Relaxed structures from a DFT study of interstitial Cr in Si (Fd-3m)

They can include metastable forms and reference structures, such as a clean host or a free molecule. Learned potentials proposed many of the starting structures, and made any amorphous part.

A periodic cell (CrSi128, net moment 4 μB), relaxed in r2SCAN:
129
Lattice="10.8887 -10.8887 0 10.8887 0 10.8887 0 -10.8887 10.8887" pbc="T T T"
Si 10.206 -8.845 2.046
Si 7.488 -6.127 2.046
Si 4.763 -3.4 2.046
Si 2.044 -0.682 2.046
Si 11.569 -12.929 3.405
Si 8.848 -10.206 3.407
Si 6.127 -7.485 3.407
Si 3.404 -4.763 3.406
Si 4.723 -0.723 4.728
Si 10.21 -11.57 4.768
Si 7.487 -8.846 4.768
Si 12.927 -8.845 4.769
Si 4.764 -6.124 4.768
Si 10.208 -6.124 4.764
Si 2.04 -3.404 4.765
Si 7.488 -3.406 4.769
Si 11.578 -15.643 6.139
Si 8.846 -12.927 6.129
Si 14.279 -12.941 6.138
Si 6.125 -10.207 6.126
Si 11.567 -10.206 6.128
Si 3.405 -7.486 6.129
Si 8.849 -7.484 6.126
Si 6.127 -4.766 6.128
Si 10.209 -14.285 7.491
Si 7.486 -11.567 7.491
Si 12.927 -11.566 7.491
Si 4.767 -8.847 7.49
Si 10.208 -8.846 7.49
Si 15.641 -8.85 7.492
Si 2.046 -6.125 7.491
Si 7.488 -6.126 7.49
Si 12.928 -6.127 7.488
Si 4.767 -3.406 7.49
Si 10.207 -3.404 7.488
Si 7.486 -0.697 7.49
Si 6.126 -12.928 8.849
Si 3.405 -10.207 8.849
Si 8.849 -10.208 8.85
Si 6.126 -7.484 8.85
Si 11.568 -7.485 8.849
Si 8.848 -4.765 8.849
Si 11.571 -18.366 8.855
Si 14.292 -15.65 8.851
Si 8.855 -15.649 8.855
Si 11.571 -12.927 8.852
Si 17.009 -12.929 8.853
Si 14.291 -10.211 8.854
Si 10.214 -17.009 10.216
Si 7.49 -14.286 10.21
Si 12.932 -14.289 10.212
Si 4.766 -11.568 10.212
Si 10.209 -11.57 10.212
Si 15.652 -11.57 10.212
Si 2.046 -8.845 10.21
Si 7.487 -8.847 10.21
Si 12.927 -8.848 10.21
Si 18.376 -8.846 10.225
Si 4.763 -6.125 10.211
Si 10.208 -6.125 10.213
Si 7.486 -3.406 10.209
Si 12.931 -3.402 10.213
Si 15.611 -6.084 10.256
Si 10.249 -0.721 10.254
Si 11.581 -21.086 11.581
Si 8.852 -18.369 11.568
Si 14.291 -18.371 11.572
Si 17.01 -15.651 11.569
Si 6.136 -15.64 11.582
Si 11.572 -15.649 11.571
Si 3.404 -12.929 11.57
Si 8.85 -12.93 11.573
Si 14.293 -12.928 11.57
Si 19.726 -12.941 11.582
Si 6.127 -10.206 11.57
Si 11.571 -10.212 11.57
Si 17.01 -10.211 11.569
Si 8.847 -7.487 11.571
Si 14.278 -7.496 11.584
Si 11.569 -4.764 11.57
Si 12.929 -17.012 12.934
Si 10.211 -14.292 12.934
Si 15.652 -14.289 12.932
Si 7.49 -11.567 12.93
Si 12.932 -11.571 12.932
Si 18.376 -11.565 12.935
Si 10.209 -8.85 12.928
Si 4.767 -8.844 12.93
Si 15.657 -8.847 12.936
Si 7.484 -6.125 12.929
Si 12.928 -6.122 12.937
Si 10.211 -3.404 12.935
Si 14.283 -21.084 14.285
Si 11.568 -18.373 14.293
Si 17.01 -18.369 14.294
Si 8.847 -15.652 14.292
Si 14.291 -15.65 14.292
Si 19.724 -15.643 14.286
Si 6.137 -12.938 14.285
Si 11.572 -12.93 14.292
Si 17.012 -12.926 14.291
Si 8.855 -10.213 14.293
Si 14.293 -10.208 14.29
Si 11.578 -7.497 14.286
Si 7.486 -8.853 15.636
Si 10.246 -6.087 15.618
Si 15.651 -17.01 15.654
Si 12.93 -14.291 15.655
Si 18.373 -14.285 15.656
Si 10.213 -11.573 15.653
Si 15.652 -11.568 15.655
Si 12.936 -8.849 15.656
Si 16.957 -21.154 16.953
Si 14.294 -18.372 17.012
Si 19.792 -18.318 16.959
Si 11.568 -15.653 17.013
Si 17.012 -15.652 17.012
Si 8.851 -12.928 17.009
Si 14.292 -12.928 17.012
Si 11.57 -10.21 17.009
Cr 18.377 -19.737 18.388
Si 18.377 -16.994 18.387
Si 15.655 -14.287 18.376
Si 12.933 -11.566 18.377
Si 10.232 -8.847 18.384
Si 14.283 -15.642 19.728
Si 11.579 -12.938 19.728
Si 19.798 -21.154 19.793
Si 16.953 -18.309 19.796

A periodic cell (CrSi128, charge -1, net moment 3 μB), relaxed in r2SCAN with forces of up to 0.11 eV/Å left:
129
Lattice="10.8887 -10.8887 0 10.8887 0 10.8887 0 -10.8887 10.8887" pbc="T T T"
Si 10.205 -8.841 2.042
Si 7.49 -6.126 2.044
Si 4.762 -3.405 2.044
Si 2.04 -0.684 2.042
Si 11.565 -12.927 3.407
Si 8.846 -10.206 3.399
Si 6.124 -7.488 3.398
Si 3.406 -4.767 3.407
Si 4.728 -0.717 4.73
Si 10.204 -11.566 4.769
Si 7.485 -8.847 4.764
Si 12.932 -8.844 4.769
Si 4.769 -6.129 4.768
Si 10.208 -6.124 4.764
Si 2.043 -3.403 4.762
Si 7.49 -3.403 4.767
Si 11.577 -15.643 6.132
Si 8.847 -12.933 6.127
Si 14.282 -12.938 6.133
Si 6.123 -10.207 6.124
Si 11.572 -10.208 6.125
Si 3.399 -7.486 6.124
Si 8.847 -7.486 6.124
Si 6.124 -4.761 6.125
Si 10.207 -14.294 7.491
Si 7.487 -11.569 7.486
Si 12.932 -11.567 7.491
Si 4.763 -8.846 7.486
Si 10.208 -8.849 7.486
Si 15.643 -8.85 7.492
Si 2.04 -6.128 7.489
Si 7.485 -6.126 7.486
Si 12.927 -6.128 7.487
Si 4.766 -3.402 7.49
Si 10.206 -3.407 7.485
Si 7.489 -0.696 7.486
Si 11.563 -18.371 8.85
Si 14.291 -15.652 8.845
Si 6.127 -12.93 8.848
Si 11.568 -12.929 8.846
Si 17.01 -12.924 8.85
Si 3.402 -10.206 8.847
Si 8.848 -10.209 8.848
Si 6.124 -7.486 8.847
Si 11.569 -7.489 8.848
Si 8.845 -4.764 8.846
Si 8.85 -15.658 8.852
Si 14.297 -10.211 8.852
Si 10.211 -17.012 10.214
Si 7.49 -14.291 10.209
Si 12.93 -14.293 10.207
Si 4.766 -11.569 10.209
Si 10.21 -11.57 10.211
Si 15.65 -11.574 10.214
Si 12.93 -8.852 10.209
Si 2.042 -8.845 10.207
Si 7.486 -8.848 10.21
Si 18.374 -8.847 10.219
Si 4.763 -6.125 10.209
Si 10.207 -6.127 10.208
Si 7.483 -3.405 10.207
Si 12.93 -3.402 10.211
Si 10.245 -0.717 10.246
Si 15.612 -6.085 10.25
Si 11.576 -21.086 11.578
Si 8.846 -18.37 11.563
Si 14.293 -18.375 11.569
Si 11.57 -15.651 11.569
Si 17.013 -15.655 11.569
Si 6.133 -15.643 11.579
Si 3.404 -12.929 11.568
Si 8.847 -12.928 11.57
Si 14.289 -12.932 11.569
Si 19.724 -12.937 11.578
Si 6.125 -10.209 11.57
Si 11.567 -10.207 11.57
Si 17.01 -10.21 11.562
Si 8.848 -7.487 11.57
Si 14.281 -7.495 11.58
Si 11.567 -4.764 11.568
Si 12.93 -17.015 12.929
Si 10.208 -14.292 12.929
Si 15.652 -14.293 12.93
Si 7.487 -11.569 12.932
Si 12.931 -11.57 12.929
Si 18.37 -11.567 12.932
Si 15.653 -8.854 12.931
Si 4.766 -8.848 12.932
Si 10.207 -8.85 12.934
Si 7.487 -6.127 12.932
Si 12.932 -6.121 12.932
Si 10.21 -3.401 12.931
Si 14.28 -21.09 14.284
Si 11.569 -18.372 14.292
Si 17.012 -18.373 14.295
Si 8.847 -15.651 14.291
Si 14.291 -15.654 14.289
Si 19.729 -15.642 14.284
Si 6.131 -12.94 14.283
Si 11.57 -12.931 14.287
Si 17.011 -12.931 14.292
Si 8.852 -10.214 14.294
Si 14.289 -10.208 14.291
Si 11.58 -7.492 14.283
Si 12.931 -14.292 15.65
Si 7.491 -8.852 15.642
Si 10.246 -6.089 15.618
Si 15.652 -17.013 15.652
Si 18.372 -14.293 15.657
Si 10.213 -11.574 15.65
Si 15.651 -11.569 15.653
Si 12.929 -8.852 15.656
Si 16.959 -21.153 16.954
Si 14.296 -18.371 17.013
Si 19.793 -18.318 16.953
Si 11.57 -15.652 17.01
Si 17.009 -15.657 17.014
Si 8.851 -12.927 17.008
Si 14.29 -12.931 17.01
Si 11.565 -10.214 17.009
Cr 18.374 -19.731 18.39
Si 18.377 -17.004 18.381
Si 15.655 -14.288 18.375
Si 12.934 -11.567 18.374
Si 10.223 -8.85 18.376
Si 14.281 -15.642 19.727
Si 11.577 -12.938 19.725
Si 19.792 -21.154 19.784
Si 16.949 -18.31 19.793

A periodic cell (CrSi128, charge +1, net moment 5 μB), relaxed in r2SCAN:
129
Lattice="10.8887 -10.8887 0 10.8887 0 10.8887 0 -10.8887 10.8887" pbc="T T T"
Si 10.207 -8.846 2.046
Si 7.486 -6.125 2.046
Si 4.756 -3.403 2.044
Si 2.042 -0.689 2.044
Si 11.564 -12.926 3.41
Si 8.846 -10.207 3.403
Si 6.125 -7.487 3.403
Si 3.407 -4.769 3.41
Si 4.718 -0.727 4.717
Si 10.204 -11.565 4.769
Si 7.486 -8.847 4.764
Si 12.926 -8.846 4.765
Si 4.768 -6.129 4.769
Si 10.205 -6.128 4.77
Si 2.041 -3.404 4.758
Si 7.487 -3.407 4.765
Si 11.58 -15.642 6.134
Si 8.848 -12.932 6.127
Si 14.28 -12.942 6.133
Si 6.127 -10.206 6.129
Si 11.571 -10.209 6.127
Si 3.402 -7.486 6.127
Si 8.844 -7.489 6.129
Si 6.124 -4.762 6.127
Si 10.208 -14.29 7.489
Si 7.487 -11.571 7.487
Si 12.928 -11.571 7.488
Si 4.763 -8.846 7.487
Si 10.21 -8.848 7.487
Si 15.629 -8.848 7.487
Si 2.044 -6.125 7.488
Si 7.485 -6.123 7.487
Si 12.927 -6.127 7.487
Si 4.763 -3.405 7.489
Si 10.207 -3.406 7.486
Si 7.485 -0.703 7.487
Si 6.127 -12.931 8.848
Si 3.402 -10.206 8.848
Si 8.845 -10.206 8.846
Si 6.127 -7.488 8.846
Si 11.57 -7.488 8.848
Si 8.845 -4.763 8.848
Si 11.57 -18.365 8.856
Si 8.856 -15.652 8.857
Si 14.292 -15.654 8.852
Si 11.568 -12.93 8.852
Si 17.004 -12.932 8.857
Si 14.29 -10.218 8.857
Si 10.216 -17.007 10.219
Si 7.487 -14.29 10.209
Si 12.93 -14.292 10.208
Si 4.768 -11.565 10.205
Si 10.205 -11.567 10.208
Si 15.646 -11.576 10.218
Si 2.043 -8.846 10.209
Si 7.486 -8.848 10.21
Si 12.928 -8.849 10.21
Si 18.374 -8.847 10.232
Si 4.766 -6.128 10.208
Si 10.204 -6.129 10.205
Si 7.485 -3.405 10.21
Si 12.93 -3.403 10.219
Si 15.604 -6.077 10.256
Si 10.257 -0.729 10.257
Si 11.582 -21.089 11.584
Si 8.854 -18.366 11.572
Si 14.291 -18.372 11.569
Si 17.011 -15.654 11.57
Si 6.133 -15.64 11.583
Si 11.575 -15.647 11.577
Si 3.408 -12.925 11.566
Si 8.849 -12.93 11.57
Si 14.286 -12.936 11.576
Si 19.728 -12.943 11.583
Si 6.125 -10.208 11.571
Si 11.568 -10.211 11.57
Si 17.006 -10.216 11.573
Si 8.846 -7.487 11.571
Si 14.279 -7.494 11.584
Si 11.563 -4.77 11.565
Si 12.93 -17.016 12.932
Si 10.206 -14.291 12.932
Si 15.655 -14.292 12.931
Si 7.487 -11.57 12.929
Si 12.931 -11.567 12.931
Si 18.374 -11.57 12.935
Si 4.764 -8.846 12.929
Si 10.207 -8.848 12.93
Si 15.652 -8.849 12.934
Si 7.485 -6.126 12.929
Si 12.93 -6.117 12.933
Si 10.216 -3.403 12.932
Si 14.278 -21.088 14.28
Si 11.567 -18.371 14.294
Si 17.004 -18.366 14.291
Si 8.851 -15.654 14.293
Si 14.285 -15.646 14.286
Si 19.727 -15.64 14.281
Si 6.134 -12.943 14.281
Si 11.576 -12.936 14.286
Si 17.01 -12.929 14.294
Si 8.856 -10.218 14.291
Si 14.292 -10.212 14.294
Si 11.582 -7.495 14.281
Si 15.645 -17.006 15.647
Si 10.216 -11.577 15.647
Si 7.486 -8.847 15.629
Si 10.253 -6.08 15.607
Si 12.93 -14.292 15.657
Si 18.374 -14.288 15.654
Si 15.655 -11.567 15.658
Si 12.934 -8.848 15.654
Si 16.95 -21.159 16.95
Si 14.29 -18.367 17.006
Si 19.798 -18.313 16.951
Si 11.568 -15.654 17.013
Si 17.005 -15.651 17.006
Si 8.854 -12.931 17.006
Si 14.292 -12.929 17.013
Si 11.571 -10.216 17.006
Cr 18.372 -19.736 18.384
Si 18.375 -16.99 18.376
Si 15.653 -14.289 18.376
Si 12.933 -11.568 18.376
Si 10.232 -8.847 18.376
Si 14.277 -15.639 19.728
Si 11.582 -12.944 19.728
Si 19.801 -21.162 19.801
Si 16.948 -18.309 19.801

A periodic cell (CrSi54, charge +2, net moment 4 μB), relaxed in HSE06:
55
Lattice="8.1665 -8.1665 0 8.1665 0 8.1665 0 -8.1665 8.1665" pbc="T T T"
Si 1.995 -0.725 1.996
Si 7.483 -6.129 2.056
Si 4.76 -3.402 2.057
Si 8.846 -10.209 3.429
Si 6.122 -7.487 3.412
Si 3.404 -4.765 3.412
Si 7.478 -8.846 4.76
Si 4.764 -6.125 4.753
Si 10.188 -6.118 4.776
Si 2.047 -3.406 4.76
Si 7.479 -3.408 4.761
Si 4.772 -0.694 4.775
Si 8.842 -12.914 6.133
Si 6.139 -10.22 6.132
Si 11.551 -10.199 6.133
Si 3.408 -7.483 6.113
Si 8.85 -7.506 6.133
Si 6.12 -4.768 6.112
Si 7.489 -11.569 7.496
Si 10.203 -8.85 7.498
Si 4.764 -8.845 7.457
Si 2.046 -6.126 7.457
Si 7.482 -6.124 7.458
Si 4.764 -3.404 7.457
Si 10.155 -3.345 7.548
Si 7.542 -0.734 7.548
Si 12.927 -6.128 7.551
Si 8.852 -15.614 8.846
Si 11.555 -12.915 8.817
Si 3.44 -10.2 8.847
Si 14.255 -10.214 8.845
Si 6.139 -7.501 8.817
Si 8.844 -4.803 8.843
Si 6.138 -12.915 8.869
Si 8.845 -10.211 8.853
Si 11.551 -7.506 8.872
Si 4.766 -6.122 10.133
Si 10.209 -11.573 10.19
Si 12.933 -8.85 10.224
Si 7.486 -8.845 10.189
Si 10.21 -6.122 10.224
Si 7.534 -3.357 10.157
Si 11.522 -15.696 11.475
Si 14.341 -12.885 11.475
Si 8.851 -12.918 11.555
Si 6.14 -10.199 11.555
Si 11.552 -10.218 11.557
Si 8.841 -7.502 11.556
Si 12.923 -11.558 12.936
Si 10.215 -8.842 12.927
Si 7.504 -6.132 12.937
Cr 12.926 -14.297 12.973
Si 8.847 -10.208 14.264
Si 14.36 -15.716 14.381
Si 11.502 -12.866 14.382

A periodic cell (CrSi54, charge +1, net moment 5 μB), relaxed in HSE06:
55
Lattice="8.1665 -8.1665 0 8.1665 0 8.1665 0 -8.1665 8.1665" pbc="T T T"
Si 7.48 -6.123 2.044
Si 4.767 -3.408 2.044
Si 1.995 -0.727 1.989
Si 8.847 -10.209 3.429
Si 6.122 -7.485 3.406
Si 3.404 -4.766 3.406
Si 7.479 -8.841 4.763
Si 4.764 -6.125 4.757
Si 10.181 -6.128 4.759
Si 2.048 -3.409 4.763
Si 7.479 -3.408 4.756
Si 4.761 -0.705 4.759
Si 8.85 -12.923 6.137
Si 6.132 -10.207 6.136
Si 11.56 -10.21 6.136
Si 3.405 -7.484 6.122
Si 8.844 -7.495 6.137
Si 6.122 -4.767 6.122
Si 7.489 -11.566 7.485
Si 10.204 -8.851 7.486
Si 4.767 -8.839 7.474
Si 2.051 -6.123 7.474
Si 7.477 -6.128 7.475
Si 12.931 -6.125 7.512
Si 4.761 -3.41 7.474
Si 10.165 -3.361 7.523
Si 7.528 -0.724 7.523
Si 8.846 -15.628 8.846
Si 11.562 -12.924 8.848
Si 3.428 -10.209 8.846
Si 14.265 -10.208 8.847
Si 6.131 -7.493 8.849
Si 8.847 -4.79 8.847
Si 6.133 -12.922 8.851
Si 8.846 -10.21 8.853
Si 11.56 -7.496 8.852
Si 10.207 -11.568 10.203
Si 7.488 -8.848 10.202
Si 12.927 -8.842 10.21
Si 4.763 -6.125 10.181
Si 10.214 -6.128 10.211
Si 7.533 -3.356 10.155
Si 11.501 -15.719 11.505
Si 14.358 -12.866 11.505
Si 8.846 -12.923 11.565
Si 6.131 -10.207 11.565
Si 11.563 -10.21 11.566
Si 8.847 -7.493 11.565
Cr 12.928 -14.295 12.944
Si 12.934 -11.547 12.926
Si 10.215 -8.841 12.921
Si 7.512 -6.122 12.926
Si 8.847 -10.209 14.267
Si 14.355 -15.715 14.361
Si 11.505 -12.87 14.36

A periodic cell (CrSi54, net moment 4 μB), relaxed in HSE06:
55
Lattice="8.1665 -8.1665 0 8.1665 0 8.1665 0 -8.1665 8.1665" pbc="T T T"
Si 7.482 -6.116 2.042
Si 4.774 -3.407 2.043
Si 2.004 -0.719 1.997
Si 8.844 -10.212 3.426
Si 6.121 -7.484 3.402
Si 3.405 -4.768 3.403
Si 10.191 -6.114 4.749
Si 7.481 -8.838 4.764
Si 4.764 -6.125 4.76
Si 2.05 -3.409 4.763
Si 7.486 -3.402 4.755
Si 4.775 -0.688 4.752
Si 8.842 -12.931 6.127
Si 6.124 -10.21 6.128
Si 11.572 -10.203 6.13
Si 3.401 -7.487 6.125
Si 8.851 -7.485 6.132
Si 6.126 -4.763 6.124
Si 7.483 -11.571 7.476
Si 4.768 -8.84 7.477
Si 10.206 -8.85 7.481
Si 2.047 -6.12 7.476
Si 7.48 -6.128 7.476
Si 12.932 -6.132 7.481
Si 4.762 -3.408 7.475
Si 10.172 -3.369 7.526
Si 7.529 -0.724 7.528
Si 6.125 -12.93 8.842
Si 8.843 -10.211 8.846
Si 11.564 -7.49 8.843
Si 8.846 -15.628 8.853
Si 11.563 -12.924 8.854
Si 3.428 -10.211 8.852
Si 14.266 -10.21 8.855
Si 6.129 -7.491 8.857
Si 8.847 -4.791 8.855
Si 10.203 -11.565 10.195
Si 7.488 -8.851 10.197
Si 12.919 -8.842 10.207
Si 4.758 -6.13 10.188
Si 10.211 -6.138 10.21
Si 7.518 -3.372 10.166
Si 11.505 -15.71 11.526
Si 14.342 -12.876 11.529
Si 8.846 -12.913 11.569
Si 6.139 -10.206 11.572
Si 11.551 -10.208 11.568
Si 8.845 -7.505 11.571
Si 12.914 -11.538 12.91
Si 10.208 -8.848 12.922
Si 7.51 -6.146 12.915
Cr 12.941 -14.287 12.95
Si 8.851 -10.213 14.282
Si 14.369 -15.723 14.365
Si 11.502 -12.855 14.351

A periodic cell (CrSi54, charge -1, net moment 3 μB), relaxed in HSE06:
55
Lattice="8.1665 -8.1665 0 8.1665 0 8.1665 0 -8.1665 8.1665" pbc="T T T"
Si 7.477 -6.107 2.04
Si 4.776 -3.409 2.041
Si 2.02 -0.697 2.022
Si 8.844 -10.209 3.426
Si 6.125 -7.487 3.403
Si 3.401 -4.765 3.403
Si 7.489 -3.401 4.748
Si 7.48 -8.845 4.772
Si 4.764 -6.125 4.756
Si 10.206 -6.101 4.763
Si 2.045 -3.406 4.77
Si 4.785 -0.694 4.758
Si 8.834 -12.938 6.125
Si 6.112 -10.217 6.13
Si 11.578 -10.201 6.127
Si 3.398 -7.488 6.125
Si 8.858 -7.483 6.125
Si 6.129 -4.763 6.125
Si 12.93 -6.122 7.43
Si 7.482 -11.572 7.474
Si 4.766 -8.844 7.478
Si 10.214 -8.846 7.475
Si 2.044 -6.116 7.479
Si 7.483 -6.135 7.477
Si 4.761 -3.406 7.477
Si 10.169 -3.365 7.53
Si 7.52 -0.716 7.529
Si 6.111 -12.935 8.829
Si 8.847 -10.209 8.841
Si 11.582 -7.478 8.829
Si 8.85 -15.627 8.863
Si 11.567 -12.922 8.854
Si 3.423 -10.203 8.865
Si 14.269 -10.215 8.865
Si 6.128 -7.498 8.852
Si 8.841 -4.791 8.861
Si 10.206 -11.561 10.196
Si 7.492 -8.855 10.194
Si 12.918 -8.841 10.207
Si 4.767 -6.127 10.16
Si 10.216 -6.14 10.206
Si 7.504 -3.391 10.188
Si 11.547 -15.689 11.528
Si 14.311 -12.902 11.534
Si 8.858 -12.921 11.571
Si 6.13 -10.203 11.569
Si 11.565 -10.216 11.573
Si 8.838 -7.497 11.57
Cr 12.93 -14.288 12.943
Si 12.913 -11.558 12.93
Si 10.206 -8.85 12.915
Si 7.493 -6.148 12.926
Si 8.845 -10.208 14.286
Si 14.36 -15.735 14.35
Si 11.494 -12.85 14.356

A periodic cell (CrSi54, charge -2, net moment 2 μB), relaxed in HSE06:
55
Lattice="8.1665 -8.1665 0 8.1665 0 8.1665 0 -8.1665 8.1665" pbc="T T T"
Si 7.484 -6.112 2.042
Si 4.778 -3.403 2.043
Si 2.022 -0.702 2.018
Si 8.844 -10.212 3.419
Si 6.13 -7.492 3.408
Si 3.397 -4.758 3.408
Si 10.216 -6.112 4.747
Si 7.484 -3.402 4.745
Si 4.775 -0.664 4.749
Si 7.487 -8.851 4.777
Si 4.764 -6.125 4.757
Si 2.039 -3.4 4.778
Si 8.831 -12.941 6.133
Si 6.112 -10.228 6.13
Si 11.581 -10.188 6.127
Si 3.4 -7.49 6.125
Si 8.863 -7.476 6.127
Si 6.126 -4.762 6.125
Si 7.485 -11.57 7.486
Si 4.77 -8.849 7.478
Si 10.214 -8.841 7.483
Si 2.041 -6.121 7.478
Si 7.485 -6.132 7.478
Si 12.938 -6.118 7.476
Si 4.756 -3.403 7.477
Si 10.177 -3.378 7.503
Si 7.511 -0.712 7.503
Si 6.12 -12.934 8.842
Si 8.849 -10.207 8.846
Si 11.578 -7.479 8.84
Si 8.844 -15.639 8.855
Si 11.565 -12.932 8.853
Si 3.418 -10.212 8.855
Si 14.271 -10.211 8.857
Si 6.124 -7.489 8.854
Si 8.844 -4.782 8.859
Si 10.206 -11.565 10.195
Si 7.491 -8.849 10.195
Si 12.918 -8.846 10.21
Si 4.764 -6.124 10.178
Si 10.211 -6.137 10.209
Si 7.498 -3.388 10.189
Si 11.528 -15.684 11.511
Si 14.322 -12.911 11.523
Si 8.86 -12.928 11.574
Si 6.124 -10.19 11.576
Si 11.569 -10.226 11.579
Si 8.834 -7.489 11.577
Cr 12.93 -14.291 12.913
Si 12.923 -11.58 12.922
Si 10.21 -8.849 12.914
Si 7.486 -6.134 12.921
Si 8.845 -10.211 14.27
Si 14.34 -15.694 14.366
Si 11.52 -12.889 14.366

A periodic cell (CrSi54, charge +3, net moment 5 μB), relaxed in HSE06:
55
Lattice="8.1665 -8.1665 0 8.1665 0 8.1665 0 -8.1665 8.1665" pbc="T T T"
Si 7.469 -6.128 2.043
Si 4.763 -3.412 2.047
Si 1.984 -0.734 1.985
Si 8.847 -10.208 3.434
Si 6.116 -7.482 3.399
Si 3.411 -4.77 3.399
Si 7.47 -8.841 4.759
Si 4.764 -6.125 4.76
Si 10.15 -6.135 4.769
Si 2.058 -3.409 4.758
Si 7.47 -3.413 4.769
Si 4.752 -0.714 4.768
Si 8.869 -12.911 6.14
Si 6.142 -10.204 6.141
Si 11.55 -10.215 6.143
Si 3.413 -7.478 6.119
Si 8.823 -7.507 6.141
Si 6.114 -4.772 6.119
Si 7.504 -11.558 7.492
Si 10.188 -8.861 7.494
Si 4.767 -8.832 7.483
Si 2.06 -6.125 7.484
Si 7.467 -6.125 7.485
Si 12.928 -6.127 7.5
Si 4.762 -3.419 7.484
Si 10.155 -3.345 7.539
Si 7.539 -0.738 7.538
Si 8.844 -15.618 8.837
Si 6.141 -12.912 8.829
Si 3.438 -10.207 8.839
Si 14.256 -10.209 8.838
Si 11.551 -7.506 8.831
Si 8.85 -4.8 8.837
Si 11.556 -12.92 8.859
Si 8.846 -10.21 8.863
Si 6.136 -7.498 8.86
Si 10.2 -11.571 10.216
Si 7.494 -8.847 10.215
Si 12.931 -8.838 10.213
Si 4.763 -6.125 10.205
Si 10.225 -6.124 10.21
Si 7.544 -3.348 10.151
Si 11.484 -15.722 11.502
Si 14.377 -12.861 11.504
Si 8.829 -12.921 11.552
Si 6.138 -10.21 11.552
Si 11.555 -10.207 11.552
Si 8.865 -7.497 11.552
Si 12.94 -11.537 12.933
Si 10.226 -8.837 12.935
Si 7.544 -6.115 12.931
Cr 12.925 -14.296 12.96
Si 8.848 -10.208 14.247
Si 14.382 -15.724 14.327
Si 11.481 -12.856 14.329

A periodic cell (CrSi54, charge +4, net moment 4 μB), relaxed in HSE06:
55
Lattice="8.1665 -8.1665 0 8.1665 0 8.1665 0 -8.1665 8.1665" pbc="T T T"
Si 7.471 -6.129 2.048
Si 1.986 -0.733 1.992
Si 4.762 -3.411 2.05
Si 8.848 -10.208 3.424
Si 6.116 -7.481 3.389
Si 3.411 -4.769 3.39
Si 7.472 -8.842 4.765
Si 4.765 -6.125 4.773
Si 10.15 -6.132 4.773
Si 2.056 -3.409 4.765
Si 7.475 -3.409 4.781
Si 4.756 -0.717 4.772
Si 8.871 -12.914 6.132
Si 6.14 -10.199 6.134
Si 11.552 -10.219 6.135
Si 3.41 -7.482 6.113
Si 8.821 -7.504 6.134
Si 6.117 -4.769 6.114
Si 7.501 -11.561 7.497
Si 10.191 -8.858 7.498
Si 4.763 -8.835 7.497
Si 2.057 -6.13 7.497
Si 7.471 -6.12 7.499
Si 12.929 -6.127 7.498
Si 4.765 -3.415 7.499
Si 10.157 -3.348 7.54
Si 7.537 -0.735 7.539
Si 8.843 -15.626 8.832
Si 6.14 -12.915 8.825
Si 3.429 -10.21 8.834
Si 8.845 -10.21 8.846
Si 14.263 -10.207 8.834
Si 11.552 -7.504 8.825
Si 8.851 -4.792 8.833
Si 11.553 -12.917 8.851
Si 6.139 -7.501 8.851
Si 10.196 -11.565 10.223
Si 7.497 -8.852 10.223
Si 12.931 -8.839 10.217
Si 4.763 -6.126 10.212
Si 10.223 -6.122 10.215
Si 7.543 -3.349 10.158
Si 11.483 -15.724 11.5
Si 8.825 -12.917 11.545
Si 14.378 -12.859 11.5
Si 6.141 -10.216 11.546
Si 11.552 -10.202 11.544
Si 8.868 -7.501 11.544
Cr 12.927 -14.295 12.946
Si 12.936 -11.534 12.938
Si 10.221 -8.841 12.946
Si 7.544 -6.119 12.935
Si 14.381 -15.726 14.323
Si 11.481 -12.855 14.324
Si 8.848 -10.208 14.253

A periodic cell (CrSi54, charge +3, net moment 5 μB), relaxed in HSE06:
55
Lattice="8.1665 -8.1665 0 8.1665 0 8.1665 0 -8.1665 8.1665" pbc="T T T"
Si 1.996 -0.724 2.002
Si 7.485 -6.131 2.059
Si 4.759 -3.4 2.059
Si 8.846 -10.209 3.418
Si 6.122 -7.486 3.4
Si 3.405 -4.765 3.4
Si 7.479 -8.847 4.766
Si 4.764 -6.125 4.766
Si 10.184 -6.116 4.78
Si 2.046 -3.406 4.765
Si 7.483 -3.404 4.773
Si 4.775 -0.697 4.779
Si 8.845 -12.915 6.126
Si 6.138 -10.216 6.126
Si 11.552 -10.203 6.127
Si 3.406 -7.485 6.108
Si 8.846 -7.506 6.127
Si 6.121 -4.766 6.108
Si 7.488 -11.57 7.503
Si 4.761 -8.848 7.472
Si 10.204 -8.849 7.505
Si 2.044 -6.129 7.471
Si 7.485 -6.121 7.472
Si 12.927 -6.127 7.548
Si 4.767 -3.401 7.472
Si 10.158 -3.35 7.547
Si 7.538 -0.731 7.547
Si 8.85 -15.622 8.841
Si 11.553 -12.914 8.811
Si 3.431 -10.203 8.842
Si 8.845 -10.21 8.84
Si 14.263 -10.212 8.84
Si 6.141 -7.503 8.811
Si 8.846 -4.795 8.838
Si 6.138 -12.917 8.863
Si 11.553 -7.504 8.866
Si 4.766 -6.123 10.145
Si 10.205 -11.57 10.198
Si 12.934 -8.851 10.227
Si 7.489 -8.847 10.198
Si 10.209 -6.12 10.226
Si 7.533 -3.358 10.165
Si 11.518 -15.699 11.474
Si 8.845 -12.914 11.548
Si 14.344 -12.882 11.475
Si 6.143 -10.205 11.548
Si 11.55 -10.213 11.549
Si 8.848 -7.504 11.548
Si 12.921 -11.555 12.94
Si 10.212 -8.845 12.938
Si 7.509 -6.133 12.94
Cr 12.925 -14.297 12.958
Si 8.847 -10.208 14.27
Si 14.361 -15.714 14.373
Si 11.501 -12.867 14.373
